Relaxed structures: Cr2Co3Ir3

A uniaxial stress strained Cr2Co3Ir3 along [100]. Positive strain is tensile. The atoms and the rest of the lattice relaxed, so that the only stress is the imposed one.

Cr2Co3Ir3 (Fmmm), spin-polarized, relaxed in PBEsol (doubtful):
{"group": "Fmmm", "cell": {"a": 7.14, "b": 7.314, "c": 7.343}, "sites": [["Co", "4b", 0, 0, 0.5], ["Co", "8e", 0.25, 0.25, 0], ["Cr", "8d", 0.25, 0, 0.25], ["Ir", "4a", 0, 0, 0], ["Ir", "8c", 0, 0.25, 0.25]]}

Cr2Co3Ir3 (Fmmm), +0.75% uniaxial strain along [100], spin-polarized, relaxed in PBEsol (doubtful):
{"group": "Fmmm", "cell": {"a": 7.194, "b": 7.3, "c": 7.329}, "sites": [["Co", "4b", 0, 0, 0.5], ["Co", "8e", 0.25, 0.25, 0], ["Cr", "8d", 0.25, 0, 0.25], ["Ir", "4a", 0, 0, 0], ["Ir", "8c", 0, 0.25, 0.25]]}

Cr2Co3Ir3 (Fmmm), +1.5% uniaxial strain along [100], spin-polarized, relaxed in PBEsol (doubtful):
{"group": "Fmmm", "cell": {"a": 7.248, "b": 7.288, "c": 7.315}, "sites": [["Co", "4b", 0, 0, 0.5], ["Co", "8e", 0.25, 0.25, 0], ["Cr", "8d", 0.25, 0, 0.25], ["Ir", "4a", 0, 0, 0], ["Ir", "8c", 0, 0.25, 0.25]]}

Cr2Co3Ir3 (Fmmm), +2.25% uniaxial strain along [100], spin-polarized, relaxed in PBEsol (doubtful):
{"group": "Fmmm", "cell": {"a": 7.283, "b": 7.3, "c": 7.301}, "sites": [["Co", "4b", 0, 0, 0.5], ["Co", "8d", 0.25, 0, 0.25], ["Cr", "8c", 0, 0.25, 0.25], ["Ir", "4a", 0, 0, 0], ["Ir", "8e", 0.25, 0.25, 0]]}

Cr2Co3Ir3 (Fmmm), +2.25% uniaxial strain along [100], other dimensions held, spin-polarized, relaxed in PBEsol (doubtful):
{"group": "Fmmm", "cell": {"a": 7.301, "b": 7.314, "c": 7.343}, "sites": [["Co", "4b", 0, 0, 0.5], ["Co", "8e", 0.25, 0.25, 0], ["Cr", "8d", 0.25, 0, 0.25], ["Ir", "4a", 0, 0, 0], ["Ir", "8c", 0, 0.25, 0.25]]}
